Relaxed structures: Ti3GaC

In Ti3GaC, every Ti atom was replaced by V, Zr or Hf. Each began in the structure of Ti3GaC, and the atoms and the lattice relaxed within its symmetry.

Ti3GaC (Pm-3m), relaxed in LDA (GPAW):
{"group": "Pm-3m", "cell": {"a": 4.083}, "sites": [["C", "1b", 0.5, 0.5, 0.5], ["Ga", "1a", 0, 0, 0], ["Ti", "3c", 0, 0.5, 0.5]]}

Ti3GaC (Pm-3m), relaxed in MS-B86bl (VASP):
{"group": "Pm-3m", "cell": {"a": 4.159}, "sites": [["C", "1b", 0.5, 0.5, 0.5], ["Ga", "1a", 0, 0, 0], ["Ti", "3c", 0, 0.5, 0.5]]}

Ti3GaC (Pm-3m), relaxed in TPSS (VASP):
{"group": "Pm-3m", "cell": {"a": 4.145}, "sites": [["C", "1b", 0.5, 0.5, 0.5], ["Ga", "1a", 0, 0, 0], ["Ti", "3c", 0, 0.5, 0.5]]}

V3GaC (Pm-3m), spin-polarized, unstable to distortion according to a learned potential, relaxed in PBEsol (VASP):
{"group": "Pm-3m", "cell": {"a": 3.938}, "sites": [["C", "1b", 0.5, 0.5, 0.5], ["Ga", "1a", 0, 0, 0], ["V", "3c", 0, 0.5, 0.5]]}

V3GaC (Pm-3m), spin-polarized, unstable to distortion according to a learned potential, relaxed in MS-B86bl (VASP) (doubtful):
{"group": "Pm-3m", "cell": {"a": 3.982}, "sites": [["C", "1b", 0.5, 0.5, 0.5], ["Ga", "1a", 0, 0, 0], ["V", "3c", 0, 0.5, 0.5]]}

V3GaC (Pm-3m), spin-polarized, unstable to distortion according to a learned potential, relaxed in TPSS (VASP):
{"group": "Pm-3m", "cell": {"a": 3.963}, "sites": [["C", "1b", 0.5, 0.5, 0.5], ["Ga", "1a", 0, 0, 0], ["V", "3c", 0, 0.5, 0.5]]}

V3GaC (Pm-3m), spin-polarized, unstable to distortion according to a learned potential, relaxed in HSE06 (our DFT code) (doubtful):
{"group": "Pm-3m", "cell": {"a": 4.04}, "sites": [["C", "1b", 0.5, 0.5, 0.5], ["Ga", "1a", 0, 0, 0], ["V", "3c", 0, 0.5, 0.5]]}

Zr3GaC (Pm-3m), unstable to distortion according to a learned potential, relaxed in PBEsol (VASP):
{"group": "Pm-3m", "cell": {"a": 4.463}, "sites": [["C", "1b", 0.5, 0.5, 0.5], ["Ga", "1a", 0, 0, 0], ["Zr", "3c", 0, 0.5, 0.5]]}

Zr3GaC (Pm-3m), unstable to distortion according to a learned potential, relaxed in MS-B86bl (VASP):
{"group": "Pm-3m", "cell": {"a": 4.503}, "sites": [["C", "1b", 0.5, 0.5, 0.5], ["Ga", "1a", 0, 0, 0], ["Zr", "3c", 0, 0.5, 0.5]]}

Zr3GaC (Pm-3m), unstable to distortion according to a learned potential, relaxed in TPSS (VASP):
{"group": "Pm-3m", "cell": {"a": 4.493}, "sites": [["C", "1b", 0.5, 0.5, 0.5], ["Ga", "1a", 0, 0, 0], ["Zr", "3c", 0, 0.5, 0.5]]}

Zr3GaC (Pm-3m), unstable to distortion according to a learned potential, relaxed in HSE06 (our DFT code):
{"group": "Pm-3m", "cell": {"a": 4.484}, "sites": [["C", "1b", 0.5, 0.5, 0.5], ["Ga", "1a", 0, 0, 0], ["Zr", "3c", 0, 0.5, 0.5]]}

Hf3GaC (Pm-3m), unstable to distortion according to a learned potential, relaxed in PBEsol (VASP):
{"group": "Pm-3m", "cell": {"a": 4.4}, "sites": [["C", "1b", 0.5, 0.5, 0.5], ["Ga", "1a", 0, 0, 0], ["Hf", "3c", 0, 0.5, 0.5]]}

Hf3GaC (Pm-3m), unstable to distortion according to a learned potential, relaxed in LDA (GPAW):
{"group": "Pm-3m", "cell": {"a": 4.372}, "sites": [["C", "1b", 0.5, 0.5, 0.5], ["Ga", "1a", 0, 0, 0], ["Hf", "3c", 0, 0.5, 0.5]]}

Hf3GaC (Pm-3m), unstable to distortion according to a learned potential, relaxed in MS-B86bl (VASP):
{"group": "Pm-3m", "cell": {"a": 4.426}, "sites": [["C", "1b", 0.5, 0.5, 0.5], ["Ga", "1a", 0, 0, 0], ["Hf", "3c", 0, 0.5, 0.5]]}

Hf3GaC (Pm-3m), unstable to distortion according to a learned potential, relaxed in TPSS (VASP):
{"group": "Pm-3m", "cell": {"a": 4.425}, "sites": [["C", "1b", 0.5, 0.5, 0.5], ["Ga", "1a", 0, 0, 0], ["Hf", "3c", 0, 0.5, 0.5]]}

Hf3GaC (Pm-3m), unstable to distortion according to a learned potential, relaxed in HSE06 (our DFT code):
{"group": "Pm-3m", "cell": {"a": 4.435}, "sites": [["C", "1b", 0.5, 0.5, 0.5], ["Ga", "1a", 0, 0, 0], ["Hf", "3c", 0, 0.5, 0.5]]}

V3GaC (Pm-3m), held on the lattice of Ti3GaC, spin-polarized, relaxed in r2SCAN (our DFT code):
{"group": "Pm-3m", "cell": {"a": 4.146}, "sites": [["C", "1b", 0.5, 0.5, 0.5], ["Ga", "1a", 0, 0, 0], ["V", "3c", 0, 0.5, 0.5]]}

V3GaC (Pm-3m), held on the lattice of Ti3GaC, spin-polarized, relaxed in PBEsol (VASP):
{"group": "Pm-3m", "cell": {"a": 4.118}, "sites": [["C", "1b", 0.5, 0.5, 0.5], ["Ga", "1a", 0, 0, 0], ["V", "3c", 0, 0.5, 0.5]]}

V3GaC (Pm-3m), held on the lattice of Ti3GaC, spin-polarized, relaxed in MS-B86bl (VASP):
{"group": "Pm-3m", "cell": {"a": 4.159}, "sites": [["C", "1b", 0.5, 0.5, 0.5], ["Ga", "1a", 0, 0, 0], ["V", "3c", 0, 0.5, 0.5]]}

V3GaC (Pm-3m), held on the lattice of Ti3GaC, spin-polarized, relaxed in TPSS (VASP):
{"group": "Pm-3m", "cell": {"a": 4.145}, "sites": [["C", "1b", 0.5, 0.5, 0.5], ["Ga", "1a", 0, 0, 0], ["V", "3c", 0, 0.5, 0.5]]}

V3GaC (Pm-3m), held on the lattice of Ti3GaC, spin-polarized, relaxed in HSE06 (our DFT code):
{"group": "Pm-3m", "cell": {"a": 4.128}, "sites": [["C", "1b", 0.5, 0.5, 0.5], ["Ga", "1a", 0, 0, 0], ["V", "3c", 0, 0.5, 0.5]]}
